Relaxed structures from a DFT study of Ge on Nb's site in Nb2O5 (C2/c)

They can include metastable forms and reference structures, such as a clean host or a free molecule. Learned potentials proposed many of the starting structures, and made any amorphous part.

A periodic cell (GeNb19O50, charge -1), relaxed in r2SCAN:
70
Lattice="6.3972 -7.3394 0.0298 -7.8231 -2.4465 5.3619 -4.9713 -7.3394 -5.4214" pbc="T T T"
Nb -0.56 -13.543 -4.067
O -5.181 -6.816 -4.066
Nb -3.536 -11.123 -4.041
Ge -3.448 -6.126 -3.938
O -1.689 -15.051 -3.422
O -1.765 -10.137 -3.391
O 2.184 -11.981 -2.919
O -4.283 -9.537 -2.885
O -7.097 -10.07 -2.56
O -0.686 -12.524 -2.543
O -0.712 -7.595 -2.513
O -3.245 -6.938 -2.129
O -3.244 -11.921 -2.01
O 3.144 -9.421 -2.003
O -6.049 -12.673 -1.372
Nb -1.498 -11.04 -1.382
Nb 2.108 -10.986 -1.391
O 0.323 -10.3 -1.393
Nb -7.811 -8.522 -1.395
Nb -4.232 -8.506 -1.403
O -6.026 -7.796 -1.388
Nb -1.42 -6.049 -1.367
O 0.364 -5.333 -1.353
Nb -4.331 -13.585 -1.252
Nb 2.158 -6.059 -1.321
O -2.406 -14.313 -0.696
O -8.859 -11.855 -0.717
O -2.454 -9.421 -0.715
O 3.97 -6.972 -0.667
O -2.461 -4.528 -0.72
O -4.979 -10.037 -0.207
O 1.429 -7.614 -0.188
O -4.98 -5.166 -0.209
O -4.944 -14.995 -0.142
O 1.43 -2.716 -0.121
O -7.813 -14.395 0.137
O -7.808 -9.495 0.143
O -1.453 -7.057 0.146
O -1.435 -11.957 0.199
O -1.427 -2.159 0.175
O -3.953 -2.808 0.645
O -3.954 -12.583 0.691
O -10.377 -10.078 0.665
O -3.951 -7.674 0.664
O 2.472 -5.269 0.695
O -6.798 -11.734 1.305
Nb -8.618 -11.011 1.309
Nb -5.012 -11.043 1.308
O -0.35 -9.302 1.331
Nb -2.147 -8.615 1.333
O -6.759 -6.881 1.33
Nb -8.55 -6.171 1.304
Nb -4.978 -6.137 1.336
O -0.378 -4.449 1.314
Nb -2.155 -3.708 1.325
Nb 1.45 -8.583 1.36
O -9.588 -7.725 1.934
O -3.17 -10.144 1.984
O -3.177 -5.243 1.997
O -5.67 -9.505 2.508
O 0.726 -7.087 2.532
O -5.691 -4.622 2.547
O -2.136 -7.592 2.848
O -8.547 -5.194 2.849
O -4.652 -6.975 3.368
O -4.645 -2.096 3.366
Nb -2.877 -10.986 4.016
O -1.1 -10.239 4.007
Nb -2.855 -6.046 4.039
Nb -5.713 -3.592 4.078

A periodic cell (GeNb19O50, charge +1), relaxed in r2SCAN:
70
Lattice="6.3972 -7.3394 0.0298 -7.8231 -2.4465 5.3619 -4.9713 -7.3394 -5.4214" pbc="T T T"
Nb -0.636 -13.527 -4.071
Nb -3.53 -11.093 -4.066
O -5.251 -6.84 -4.052
Ge -3.534 -6.331 -4.028
O -1.716 -15.057 -3.403
O -1.753 -10.128 -3.39
O 2.819 -11.934 -3.006
O -4.286 -9.551 -2.891
O -0.747 -7.475 -2.625
O -0.68 -12.541 -2.534
O -7.11 -10.069 -2.538
O -3.262 -6.978 -2.17
O -3.195 -11.927 -1.982
O 3.146 -9.415 -1.993
Nb -1.534 -11.005 -1.459
O 0.413 -10.407 -1.525
O -6.059 -12.692 -1.353
Nb -7.817 -8.511 -1.401
Nb -4.26 -8.525 -1.401
O -6.039 -7.792 -1.385
O 0.323 -5.349 -1.351
Nb -1.448 -6.093 -1.317
Nb 2.126 -6.054 -1.331
Nb -4.368 -13.602 -1.179
Nb 2.179 -10.881 -1.164
O -8.871 -11.862 -0.725
O -2.428 -9.414 -0.734
O 3.942 -6.979 -0.675
O -2.429 -14.325 -0.624
O -2.44 -4.552 -0.633
O -4.962 -5.241 -0.285
O -4.977 -10.048 -0.211
O 1.41 -7.617 -0.187
O 1.42 -2.743 -0.161
O -4.97 -15.057 -0.149
O -7.824 -14.393 0.147
O -7.8 -9.516 0.124
O -1.353 -11.839 0.232
O -1.431 -7.091 0.181
O -1.451 -2.176 0.203
O -3.937 -12.545 0.64
O -10.379 -10.128 0.622
O -3.986 -2.818 0.618
O -3.945 -7.704 0.656
O 2.469 -5.27 0.697
Nb -8.465 -5.951 1.221
O -6.784 -11.766 1.321
Nb -8.564 -11.017 1.261
Nb -5.013 -11.015 1.328
O -0.352 -9.326 1.341
O -6.795 -6.893 1.322
Nb -4.979 -6.167 1.3
Nb -2.154 -8.642 1.353
Nb 1.389 -8.493 1.413
O -0.35 -4.482 1.375
Nb -2.098 -3.74 1.369
O -3.181 -10.157 2.002
O -3.197 -5.251 1.986
O -9.941 -7.458 2.113
O -5.7 -9.498 2.493
O 0.707 -7.048 2.541
O -5.702 -4.635 2.478
O -2.139 -7.609 2.858
O -8.546 -5.165 2.86
O -4.656 -2.1 3.35
O -4.669 -6.983 3.357
O -1.084 -10.247 4.032
Nb -2.876 -6.076 4.031
Nb -5.698 -3.623 4.012
Nb -2.859 -10.97 4.059

A periodic cell (GeNb19O50, atomic moments summing to 0.8 μB), relaxed in r2SCAN:
70
Lattice="6.3972 -7.3394 0.0298 -7.8231 -2.4465 5.3619 -4.9713 -7.3394 -5.4214" pbc="T T T"
Nb -0.565 -13.539 -4.069
O -5.186 -6.815 -4.061
Nb -3.546 -11.119 -4.035
Ge -3.477 -6.091 -3.891
O -1.692 -15.05 -3.414
O -1.769 -10.118 -3.388
O 2.163 -11.967 -2.911
O -4.29 -9.539 -2.881
O -7.088 -10.075 -2.562
O -0.697 -12.51 -2.55
O -0.703 -7.589 -2.527
O -3.244 -6.945 -2.136
O -3.249 -11.914 -2.019
O 3.153 -9.422 -1.998
O -6.049 -12.692 -1.359
Nb -1.481 -11.033 -1.374
Nb 2.108 -10.971 -1.375
O 0.325 -10.279 -1.382
Nb -7.802 -8.528 -1.422
Nb -4.23 -8.514 -1.395
O -6.03 -7.797 -1.376
Nb -1.409 -6.05 -1.362
O 0.367 -5.323 -1.352
Nb -4.314 -13.543 -1.272
Nb 2.157 -6.064 -1.329
O -2.427 -14.337 -0.695
O -8.871 -11.855 -0.71
O -2.463 -9.429 -0.712
O 3.965 -6.971 -0.662
O -2.46 -4.535 -0.719
O -4.992 -10.043 -0.208
O 1.425 -7.604 -0.181
O -4.983 -5.164 -0.216
O -4.935 -14.996 -0.122
O 1.434 -2.661 -0.098
O -7.82 -14.396 0.135
O -7.858 -9.514 0.132
O -1.448 -7.071 0.142
O -1.435 -11.972 0.19
O -1.42 -2.161 0.18
O -3.947 -2.806 0.641
O -3.944 -12.587 0.684
O -10.386 -10.033 0.657
O -3.946 -7.681 0.657
O 2.466 -5.25 0.696
O -6.769 -11.759 1.322
Nb -8.551 -11.045 1.319
Nb -4.979 -11.039 1.314
O -0.346 -9.312 1.333
Nb -2.136 -8.614 1.335
O -6.76 -6.895 1.321
Nb -8.541 -6.174 1.315
Nb -4.976 -6.153 1.317
O -0.375 -4.459 1.309
Nb -2.153 -3.715 1.318
Nb 1.449 -8.59 1.354
O -9.598 -7.723 1.945
O -3.169 -10.145 1.985
O -3.184 -5.241 1.995
O -5.677 -9.508 2.503
O 0.724 -7.099 2.548
O -5.709 -4.638 2.518
O -2.137 -7.59 2.849
O -8.541 -5.192 2.852
O -4.656 -6.975 3.361
O -4.64 -2.11 3.352
Nb -2.869 -10.983 4.024
O -1.096 -10.23 3.998
Nb -2.871 -6.053 4.033
Nb -5.718 -3.612 4.027

A periodic cell (GeNb19O50, charge +1), relaxed in r2SCAN:
70
Lattice="6.3972 -7.3394 0.0298 -7.8231 -2.4465 5.3619 -4.9713 -7.3394 -5.4214" pbc="T T T"
O 1.21 -13.984 -4.362
Nb -0.745 -13.435 -4.067
Nb -3.552 -11.007 -4.103
Ge -3.26 -6.201 -3.747
O -1.699 -15.015 -3.415
O -1.732 -10.141 -3.373
O -4.257 -9.484 -2.918
O 2.233 -12.064 -2.841
O -0.694 -12.504 -2.502
O -7.099 -10.059 -2.526
O -0.683 -7.602 -2.488
O -3.232 -11.828 -2.077
O -3.219 -6.98 -2.057
O 3.172 -9.439 -2.028
Nb -4.162 -13.297 -1.405
Nb 2.203 -11.02 -1.358
Nb -1.352 -10.902 -1.374
Nb -7.81 -8.533 -1.389
O -6.029 -7.764 -1.445
Nb 2.187 -6.091 -1.369
O -6.004 -12.778 -1.3
O 0.412 -10.238 -1.338
Nb -4.267 -8.551 -1.349
Nb -1.336 -6.069 -1.296
O 0.402 -5.308 -1.304
O -2.606 -14.404 -0.66
O -8.84 -11.822 -0.727
O -2.427 -9.409 -0.718
O 3.943 -6.967 -0.697
O -2.416 -4.536 -0.687
O -4.957 -10.094 -0.232
O 1.426 -7.591 -0.172
O -4.965 -5.16 -0.19
O 1.43 -2.688 -0.199
O -1.493 -11.979 0.126
O -5.671 -15.575 0.161
O -7.918 -14.324 0.169
O -7.769 -9.48 0.153
O -1.41 -7.06 0.215
O -1.403 -2.15 0.184
O -4.024 -12.697 0.66
O -10.318 -10.104 0.71
O -3.94 -7.692 0.658
O 2.465 -5.244 0.728
O -3.923 -2.792 0.664
O -6.771 -11.765 1.304
Nb -4.997 -11.09 1.322
Nb -8.577 -11.009 1.321
O -0.349 -9.324 1.33
Nb 1.431 -8.594 1.349
O -6.753 -6.879 1.285
Nb -8.528 -6.146 1.287
Nb -4.964 -6.146 1.341
Nb -2.145 -3.695 1.345
Nb -2.148 -8.616 1.372
O -0.35 -4.422 1.363
O -3.179 -10.165 1.965
O -9.52 -7.74 1.975
O -3.145 -5.241 2.001
O -5.697 -9.516 2.463
O -5.664 -4.604 2.517
O 0.714 -7.093 2.581
O -8.55 -5.19 2.826
O -2.152 -7.618 2.892
O -4.654 -6.972 3.361
O -4.635 -2.063 3.36
O -1.088 -10.275 3.94
Nb -2.86 -10.976 4.026
Nb -2.859 -6.039 4.044
Nb -5.682 -3.571 4.03

A periodic cell (GeNb47O120, charge -1), relaxed in r2SCAN:
168
Lattice="-12.7944 0 -0.0595 -3.5454 7.3394 -10.813 -3.5454 -7.3394 -10.813" pbc="T T T"
O -17.461 -0.296 -20.956
O -7.3 0.523 -20.26
O -10.213 -0.372 -19.637
O -12.767 0.271 -19.106
O -15.624 -0.285 -18.753
O -18.162 0.39 -18.386
O -11.75 -2.087 -18.257
Nb -9.953 -1.175 -17.598
Nb -6.373 -1.162 -17.607
O -8.163 -0.453 -17.592
Nb -12.773 1.242 -17.562
Nb -16.335 1.272 -17.627
O -14.564 1.991 -17.603
O -17.379 -2.074 -16.987
O -17.375 2.803 -16.97
O -10.973 0.355 -16.914
O -7.094 -2.718 -16.426
O -13.485 -0.286 -16.38
O -7.102 2.153 -16.424
O -9.944 -2.177 -16.068
O -16.376 0.274 -16.103
O -9.941 2.705 -16.039
O -12.466 -2.831 -15.561
O -6.082 -0.361 -15.553
O -12.471 2.097 -15.528
O -8.871 -4.451 -14.908
Nb -10.656 -3.721 -14.898
Nb -7.093 -3.708 -14.898
O -15.296 -2.003 -14.931
Nb -17.073 -1.27 -14.93
Nb -13.498 -1.32 -14.854
O -8.891 0.455 -14.873
Nb -10.688 1.176 -14.854
Nb -7.107 1.174 -14.883
O -15.285 2.902 -14.901
Nb -17.076 3.619 -14.923
Nb -13.506 3.65 -14.867
O -5.293 -2.812 -14.22
O -11.698 -0.376 -14.221
O -5.302 2.075 -14.212
O -11.683 4.527 -14.214
O -14.196 -4.655 -13.724
O -7.821 -2.185 -13.721
O -14.222 0.255 -13.723
O -7.817 2.726 -13.719
O -14.198 5.178 -13.685
O -17.05 -5.173 -13.395
O -10.644 -2.757 -13.355
O -17.067 -0.285 -13.396
O -17.06 4.595 -13.381
O -10.666 2.165 -13.326
O -6.772 -4.537 -12.847
O -13.185 -2.145 -12.842
O -6.804 0.346 -12.837
O -13.187 2.803 -12.839
O -6.785 5.247 -12.832
Nb -11.348 -6.076 -12.2
Nb -7.774 -6.074 -12.168
O -9.56 -5.353 -12.194
Nb -4.979 -3.622 -12.166
O -15.989 -2.915 -12.214
Nb -11.463 -1.255 -12.185
Nb -7.855 -1.195 -12.185
O -9.636 -0.514 -12.201
Nb -5 1.248 -12.166
Nb -14.213 1.252 -12.201
O -16.003 1.971 -12.212
Nb -11.395 3.725 -12.17
Nb -7.814 3.706 -12.18
O -9.599 4.433 -12.176
Nb -4.983 6.139 -12.171
Nb -14.22 6.218 -12.16
Nb -14.275 -3.819 -12.081
O -12.346 -4.539 -11.53
O -6.01 -2.095 -11.514
O -12.411 0.344 -11.524
O -6.01 2.8 -11.515
O -12.414 5.267 -11.515
O -14.883 -5.226 -10.978
O -8.519 -2.749 -11.012
O -14.928 -0.289 -11.04
O -8.529 2.154 -11.026
O -14.931 4.633 -11.032
O -8.508 7.061 -11.015
O -11.344 -7.054 -10.664
O -4.964 -4.621 -10.639
O -11.373 -2.191 -10.621
O -4.983 0.263 -10.635
O -11.379 2.725 -10.645
O -4.97 5.168 -10.626
O -13.9 2.077 -10.163
O -7.466 -5.27 -10.139
O -13.884 -2.823 -10.148
O -7.506 -0.377 -10.144
O -7.501 4.525 -10.136
Nb -5.53 -6.21 -9.473
O -10.294 -4.466 -9.473
Nb -8.487 -3.767 -9.492
Nb -12.076 -3.747 -9.488
O -3.91 -2.006 -9.464
Nb -14.915 -1.288 -9.514
Nb -5.7 -1.29 -9.476
O -10.306 0.449 -9.486
Nb -12.092 1.165 -9.499
Nb -8.518 1.168 -9.489
O -3.912 2.9 -9.468
Nb -14.918 3.621 -9.519
Nb -5.7 3.623 -9.467
O -10.321 5.401 -9.498
Nb -12.141 6.118 -9.503
Nb -8.522 6.081 -9.48
Ge -14.811 -6.138 -9.387
O -13.128 -5.302 -8.869
O -6.713 -2.828 -8.817
O -13.112 -0.378 -8.842
O -6.717 2.071 -8.825
O -13.122 4.538 -8.843
O -2.771 -4.653 -8.341
O -9.228 -2.197 -8.313
O -2.837 0.267 -8.296
O -9.236 2.724 -8.335
O -2.861 5.17 -8.301
O -12.096 2.163 -7.968
O -5.662 -5.188 -7.948
O -12.099 -2.768 -7.945
O -5.693 -0.292 -7.948
O -5.686 4.595 -7.928
O -14.612 -2.097 -7.474
O -14.614 2.809 -7.475
O -8.205 -4.56 -7.428
O -8.211 0.351 -7.448
Nb -6.395 -3.675 -6.776
Nb -2.826 -3.673 -6.809
O -4.611 -2.939 -6.791
Nb -12.802 -1.199 -6.802
Nb -9.217 -1.208 -6.793
O -11.016 -0.488 -6.805
Nb -6.407 1.251 -6.779
Nb -2.832 1.257 -6.766
O -4.62 1.977 -6.78
Nb -12.804 3.714 -6.815
Nb -9.229 3.703 -6.796
O -11.015 4.429 -6.801
O -13.826 0.351 -6.155
O -7.421 -2.112 -6.122
O -7.426 2.796 -6.136
O -9.956 -2.721 -5.598
O -3.559 -0.281 -5.601
O -9.946 2.158 -5.638
O -12.8 -2.176 -5.26
O -12.808 2.727 -5.28
O -6.393 0.266 -5.246
O -2.528 -2.819 -4.729
O -8.913 -0.365 -4.738
O -2.525 2.079 -4.725
O -5.332 -1.996 -4.078
Nb -7.125 -1.273 -4.079
Nb -3.548 -1.276 -4.074
O -11.729 0.454 -4.115
Nb -13.518 1.175 -4.112
Nb -9.946 1.19 -4.09
O -1.738 -0.373 -3.401
O -8.122 2.071 -3.434
O -4.237 0.263 -2.884
O -7.088 -0.29 -2.545
O -9.612 0.36 -2.048
O -12.462 -0.443 -1.43
O -2.421 0.356 -0.68

A periodic cell (GeNb47O120, charge +1), relaxed in r2SCAN:
168
Lattice="-12.7944 0 -0.0595 -3.5454 7.3394 -10.813 -3.5454 -7.3394 -10.813" pbc="T T T"
O -17.471 -0.331 -21.003
O -7.38 0.517 -20.246
O -10.254 -0.377 -19.651
O -12.784 0.273 -19.123
O -15.668 -0.153 -18.876
O -18.187 0.361 -18.435
O -11.76 -2.087 -18.264
Nb -9.967 -1.189 -17.594
Nb -6.394 -1.19 -17.619
O -8.178 -0.472 -17.599
Nb -16.355 1.23 -17.591
Nb -12.801 1.22 -17.572
O -14.594 1.978 -17.607
O -17.386 -2.07 -16.998
O -10.977 0.358 -16.929
O -17.34 2.792 -16.899
O -7.075 2.101 -16.522
O -7.106 -2.729 -16.433
O -13.494 -0.284 -16.389
O -9.953 -2.173 -16.056
O -16.343 0.251 -16.079
O -9.92 2.729 -16.054
O -12.476 -2.824 -15.561
O -6.073 -0.359 -15.568
O -12.448 2.097 -15.552
O -8.891 -4.459 -14.909
Nb -10.672 -3.714 -14.895
Nb -7.121 -3.716 -14.901
O -15.315 -2.023 -14.937
Nb -17.104 -1.296 -14.922
Nb -13.536 -1.334 -14.863
O -8.88 0.465 -14.909
Nb -10.669 1.186 -14.89
Nb -7.096 1.188 -14.929
O -15.24 2.876 -14.872
Nb -16.993 3.596 -14.908
Nb -13.455 3.659 -14.9
O -5.312 -2.826 -14.218
O -11.693 -0.371 -14.229
O -5.303 2.091 -14.238
O -11.678 4.537 -14.238
O -7.813 2.737 -13.774
O -14.196 -4.654 -13.724
O -7.831 -2.187 -13.727
O -14.217 0.257 -13.736
O -14.204 5.181 -13.742
O -17.069 -5.174 -13.387
O -17.083 -0.294 -13.403
O -10.659 2.169 -13.357
O -17.065 4.615 -13.394
O -10.65 -2.762 -13.344
O -13.177 -2.134 -12.858
O -6.815 0.353 -12.867
O -13.174 2.816 -12.861
O -6.793 5.251 -12.863
O -6.797 -4.538 -12.841
Nb -11.473 -1.172 -12.293
O -16.022 1.99 -12.251
Nb -11.376 -6.066 -12.206
Nb -7.809 -6.051 -12.158
O -9.585 -5.334 -12.19
Nb -4.996 -3.62 -12.162
O -16 -2.921 -12.214
Nb -7.854 -1.183 -12.202
O -9.642 -0.495 -12.238
Nb -5.015 1.249 -12.183
Nb -14.232 1.288 -12.233
Nb -11.383 3.724 -12.191
Nb -7.812 3.696 -12.217
O -9.594 4.437 -12.204
Nb -4.991 6.148 -12.182
Nb -14.228 6.195 -12.213
Nb -14.298 -3.838 -12.071
O -12.418 0.365 -11.557
O -12.367 -4.532 -11.474
O -6.03 -2.088 -11.53
O -6.021 2.805 -11.538
O -12.41 5.274 -11.528
O -14.952 -0.243 -11.062
O -8.534 2.155 -11.061
O -14.928 4.622 -11.069
O -14.908 -5.271 -10.991
O -8.546 -2.743 -11.015
O -8.532 7.061 -11.03
O -11.354 -7.066 -10.692
O -11.371 2.734 -10.664
O -4.987 -4.609 -10.627
O -11.321 -2.059 -10.609
O -5 0.273 -10.648
O -4.984 5.177 -10.639
O -13.887 -2.754 -10.205
O -7.52 -0.373 -10.161
O -13.898 2.09 -10.189
O -7.51 4.526 -10.161
O -7.499 -5.27 -10.149
Nb -12.016 -3.494 -9.592
Ge -14.911 -6.325 -9.488
Nb -5.625 -6.194 -9.492
O -10.35 -4.449 -9.474
Nb -8.526 -3.744 -9.494
O -3.914 -1.994 -9.492
Nb -5.713 -1.281 -9.488
Nb -14.942 -1.23 -9.538
O -10.31 0.467 -9.498
Nb -12.096 1.181 -9.51
Nb -8.524 1.185 -9.513
O -3.915 2.901 -9.492
Nb -14.926 3.625 -9.545
Nb -5.703 3.628 -9.484
O -10.323 5.377 -9.481
Nb -12.109 6.08 -9.539
Nb -8.511 6.073 -9.499
O -13.127 4.555 -8.852
O -6.735 -2.828 -8.844
O -13.116 -0.355 -8.847
O -6.721 2.076 -8.843
O -13.487 -5.005 -8.7
O -14.918 -4.609 -8.481
O -9.245 -2.188 -8.325
O -2.849 0.289 -8.306
O -9.24 2.731 -8.348
O -2.879 5.165 -8.327
O -5.685 -5.203 -7.959
O -5.7 -0.296 -7.954
O -12.095 2.177 -7.981
O -12.095 -2.702 -7.949
O -5.702 4.597 -7.942
O -14.616 -2.066 -7.476
O -8.21 0.358 -7.465
O -14.617 2.82 -7.492
O -8.202 -4.558 -7.428
O -4.541 -3.048 -6.931
Nb -6.429 -3.679 -6.8
Nb -12.784 -1.156 -6.791
Nb -9.211 -1.187 -6.805
O -11.003 -0.455 -6.792
Nb -6.413 1.266 -6.796
Nb -2.836 1.286 -6.774
O -4.625 1.989 -6.788
Nb -12.805 3.72 -6.819
Nb -9.238 3.705 -6.807
O -11.025 4.446 -6.811
Nb -2.756 -3.543 -6.604
O -7.404 -2.104 -6.151
O -13.832 0.369 -6.163
O -7.436 2.801 -6.142
O -9.942 -2.725 -5.634
O -3.562 -0.28 -5.614
O -9.957 2.165 -5.647
O -12.818 -2.173 -5.266
O -6.395 0.279 -5.26
O -12.815 2.736 -5.281
O -2.552 -2.825 -4.79
O -8.908 -0.363 -4.753
O -2.54 2.078 -4.729
O -5.328 -1.996 -4.122
Nb -7.121 -1.243 -4.091
O -11.738 0.457 -4.119
Nb -13.521 1.195 -4.113
Nb -9.954 1.195 -4.102
Nb -3.59 -1.184 -4.037
O -1.75 -0.365 -3.415
O -8.136 2.073 -3.431
O -4.29 0.295 -2.914
O -7.078 -0.276 -2.554
O -9.612 0.356 -2.064
O -12.463 -0.442 -1.433
O -2.458 0.36 -0.709

A periodic cell (GeNb47O120, atomic moments summing to 0.8 μB), relaxed in r2SCAN:
168
Lattice="-12.7944 0 -0.0595 -3.5454 7.3394 -10.813 -3.5454 -7.3394 -10.813" pbc="T T T"
O -17.46 -0.279 -20.959
O -7.3 0.516 -20.241
O -10.22 -0.375 -19.64
O -12.76 0.298 -19.131
O -15.624 -0.272 -18.756
O -18.157 0.386 -18.359
O -11.751 -2.08 -18.253
Nb -9.953 -1.175 -17.591
Nb -6.378 -1.183 -17.588
O -8.162 -0.456 -17.584
Nb -16.303 1.275 -17.612
Nb -12.749 1.276 -17.595
O -14.545 2.015 -17.607
O -17.372 -2.075 -16.978
O -17.365 2.803 -16.978
O -10.974 0.366 -16.927
O -7.093 -2.725 -16.421
O -13.502 -0.269 -16.442
O -7.092 2.155 -16.438
O -9.942 -2.164 -16.056
O -16.354 0.279 -16.088
O -9.934 2.721 -16.055
O -12.464 -2.802 -15.559
O -6.072 -0.359 -15.544
O -12.466 2.105 -15.541
O -8.873 -4.434 -14.891
Nb -10.66 -3.707 -14.894
Nb -7.087 -3.715 -14.888
O -15.277 -1.986 -14.909
Nb -17.064 -1.267 -14.923
Nb -13.488 -1.259 -14.915
O -8.885 0.468 -14.88
Nb -10.677 1.202 -14.868
Nb -7.099 1.183 -14.892
O -15.279 2.904 -14.914
Nb -17.07 3.624 -14.931
Nb -13.505 3.656 -14.876
O -5.279 -2.815 -14.21
O -11.686 -0.363 -14.226
O -5.293 2.078 -14.218
O -11.678 4.533 -14.224
O -14.205 -4.632 -13.728
O -7.801 -2.173 -13.722
O -14.201 0.275 -13.743
O -7.81 2.726 -13.72
O -14.194 5.179 -13.688
O -17.049 -5.18 -13.394
O -10.658 -2.727 -13.355
O -17.053 -0.288 -13.386
O -17.059 4.598 -13.388
O -10.658 2.175 -13.334
O -13.186 -2.097 -12.863
O -6.771 -4.537 -12.84
O -6.78 0.353 -12.838
O -13.178 2.809 -12.846
O -6.785 5.247 -12.836
Nb -11.342 -6.105 -12.216
Nb -7.782 -6.082 -12.167
O -9.575 -5.346 -12.194
Nb -14.159 -3.631 -12.202
Nb -4.982 -3.644 -12.163
O -15.967 -2.976 -12.158
Nb -11.367 -1.183 -12.189
Nb -7.799 -1.194 -12.182
O -9.585 -0.463 -12.179
Nb -14.207 1.261 -12.208
Nb -4.989 1.261 -12.167
O -15.99 1.982 -12.224
Nb -11.394 3.735 -12.172
Nb -7.815 3.705 -12.181
O -9.597 4.437 -12.178
Nb -4.99 6.134 -12.172
Nb -14.228 6.217 -12.163
O -12.449 -4.592 -11.52
O -5.985 -2.092 -11.517
O -12.389 0.355 -11.537
O -6.001 2.806 -11.516
O -12.41 5.276 -11.512
O -14.91 -0.29 -11.054
O -14.885 -5.294 -10.978
O -8.506 -2.736 -11.029
O -8.52 2.161 -11.021
O -14.927 4.636 -11.031
O -8.514 7.058 -11.021
O -11.345 -7.056 -10.668
O -11.387 -2.206 -10.675
O -11.375 2.732 -10.65
O -4.948 -4.635 -10.632
O -4.972 0.275 -10.633
O -4.969 5.174 -10.623
O -13.889 -2.828 -10.162
O -13.893 2.079 -10.172
O -7.467 -5.262 -10.143
O -7.49 -0.368 -10.143
O -7.498 4.529 -10.136
Nb -5.534 -6.217 -9.47
O -10.298 -4.442 -9.503
Nb -8.485 -3.754 -9.508
Nb -12.089 -3.745 -9.492
O -3.899 -1.995 -9.463
Nb -14.907 -1.277 -9.518
Nb -5.686 -1.269 -9.467
O -10.299 0.452 -9.493
Nb -12.083 1.175 -9.499
Nb -8.509 1.173 -9.486
O -3.904 2.904 -9.464
Nb -14.908 3.623 -9.52
Nb -5.692 3.627 -9.463
O -10.315 5.4 -9.482
Nb -12.121 6.111 -9.498
Nb -8.508 6.082 -9.48
Ge -14.803 -6.186 -9.298
O -13.126 -5.303 -8.851
O -13.102 -0.373 -8.851
O -6.707 -2.813 -8.827
O -6.713 2.079 -8.82
O -13.12 4.544 -8.845
O -2.769 -4.653 -8.36
O -9.229 -2.183 -8.333
O -2.83 0.274 -8.303
O -9.234 2.726 -8.329
O -2.855 5.168 -8.294
O -5.668 -5.183 -7.951
O -12.089 -2.754 -7.963
O -12.088 2.168 -7.968
O -5.682 -0.284 -7.934
O -5.685 4.601 -7.924
O -14.602 -2.099 -7.487
O -14.607 2.811 -7.475
O -8.199 -4.526 -7.447
O -8.202 0.356 -7.447
Nb -6.374 -3.657 -6.793
Nb -2.808 -3.672 -6.821
O -4.593 -2.927 -6.802
Nb -12.792 -1.186 -6.809
Nb -9.212 -1.208 -6.807
O -11.008 -0.477 -6.807
Nb -6.405 1.262 -6.772
Nb -2.829 1.263 -6.772
O -4.617 1.984 -6.776
Nb -12.799 3.715 -6.808
Nb -9.229 3.709 -6.794
O -11.014 4.438 -6.795
O -13.82 0.355 -6.162
O -7.413 -2.099 -6.126
O -7.424 2.809 -6.123
O -9.948 -2.714 -5.608
O -3.554 -0.28 -5.607
O -9.942 2.175 -5.626
O -12.796 -2.173 -5.273
O -12.801 2.727 -5.275
O -6.391 0.276 -5.24
O -2.525 -2.818 -4.741
O -8.909 -0.359 -4.747
O -2.522 2.079 -4.723
O -5.327 -1.996 -4.079
Nb -7.113 -1.283 -4.095
Nb -3.536 -1.275 -4.083
O -11.724 0.454 -4.121
Nb -13.513 1.175 -4.113
Nb -9.938 1.173 -4.099
O -1.741 -0.372 -3.409
O -8.133 2.09 -3.426
O -4.242 0.267 -2.888
O -7.103 -0.288 -2.55
O -9.628 0.368 -2.062
O -12.467 -0.447 -1.442
O -2.427 0.359 -0.681
